Relaxed structures: MgO

Biaxial strain was applied to MgO in the (001) plane. Positive strain is tensile. The atoms and the rest of the lattice relaxed, so that the only stress is the imposed one.

MgO (Fm-3m), relaxed in PBE (VASP):
{"group": "Fm-3m", "cell": {"a": 4.247}, "sites": [["Mg", "4a", 0, 0, 0], ["O", "4b", 0, 0, 0.5]]}

MgO (Fm-3m), -0.8% biaxial strain in the (001) plane, relaxed in PBE (VASP):
{"group": "I4/mmm", "cell": {"a": 2.979, "c": 4.27}, "sites": [["Mg", "2a", 0, 0, 0], ["O", "2b", 0, 0, 0.5]]}

MgO (Fm-3m), -1.6% biaxial strain in the (001) plane, relaxed in PBE (VASP):
{"group": "I4/mmm", "cell": {"a": 2.955, "c": 4.294}, "sites": [["Mg", "2a", 0, 0, 0], ["O", "2b", 0, 0, 0.5]]}

MgO (Fm-3m), -2.4% biaxial strain in the (001) plane, relaxed in PBE (VASP):
{"group": "I4/mmm", "cell": {"a": 2.931, "c": 4.32}, "sites": [["Mg", "2a", 0, 0, 0], ["O", "2b", 0, 0, 0.5]]}

MgO (Fm-3m), -2.4% biaxial strain in the (001) plane, other dimensions held, relaxed in PBE (VASP):
{"group": "I4/mmm", "cell": {"a": 2.931, "c": 4.247}, "sites": [["Mg", "2a", 0, 0, 0], ["O", "2b", 0, 0, 0.5]]}
